Relaxed structures: Sb2Se2Te

The amount of I in strained Sb2Se2Te was varied, by putting it in place of one Te atom in cells of 35 and 20 atoms. In each cell the atoms and the lattice normal to the strained plane relaxed.

Sb2Se2Te (R3m), under -1% of biaxial strain in the (0001) plane, relaxed in PBE+D3(BJ) (VASP):
{"group": "R3m", "cell": {"a": 4.067, "c": 28.893}, "sites": [["Sb", "3a", 0, 0, 0.3925], ["Sb", "3a", 0, 0, 0.5989], ["Se", "3a", 0, 0, 0.7794], ["Se", "3a", 0, 0, 0.9968], ["Te", "3a", 0, 0, 0.2033]]}

I substituting for Te in Sb2Se2Te (R3m), under -1% of biaxial strain in the (0001) plane, 14.3% I, relaxed in PBE+D3(BJ) (VASP):
{"group": "R3", "cell": {"a": 10.759, "c": 29.155}, "sites": [["I", "3a", 0, 0, 0.9413], ["Sb", "3a", 0, 0, 0.545], ["Sb", "3a", 0, 0, 0.7515], ["Sb", "9b", 0.0455, 0.8084, 0.2116], ["Sb", "9b", 0.0489, 0.8088, 0.4157], ["Sb", "9b", 0.1341, 0.418, 0.5397], ["Sb", "9b", 0.1448, 0.429, 0.7512], ["Se", "3a", 0, 0, 0.1457], ["Se", "3a", 0, 0, 0.3632], ["Se", "9b", 0.0471, 0.8073, 0.0314], ["Se", "9b", 0.0481, 0.8081, 0.8121], ["Se", "9b", 0.1393, 0.4272, 0.1486], ["Se", "9b", 0.1449, 0.4275, 0.3645], ["Te", "9b", 0.0502, 0.8103, 0.6054], ["Te", "9b", 0.1398, 0.4271, 0.9388]]}

I substituting for Te in Sb2Se2Te (R3m), under -1% of biaxial strain in the (0001) plane, 25% I, relaxed in PBE+D3(BJ) (VASP):
{"group": "R3m", "cell": {"a": 8.133, "c": 29.325}, "sites": [["I", "3a", 0, 0, 0.8005], ["Sb", "3a", 0, 0, 0.4013], ["Sb", "3a", 0, 0, 0.6101], ["Sb", "9b", 0.1679, 0.3358, 0.9396], ["Sb", "9b", 0.1703, 0.3406, 0.7319], ["Se", "3a", 0, 0, 0.0081], ["Se", "3a", 0, 0, 0.2206], ["Se", "9b", 0.0038, 0.5019, 0.0031], ["Se", "9b", 0.0051, 0.5026, 0.2223], ["Te", "9b", 0.003, 0.5015, 0.795]]}
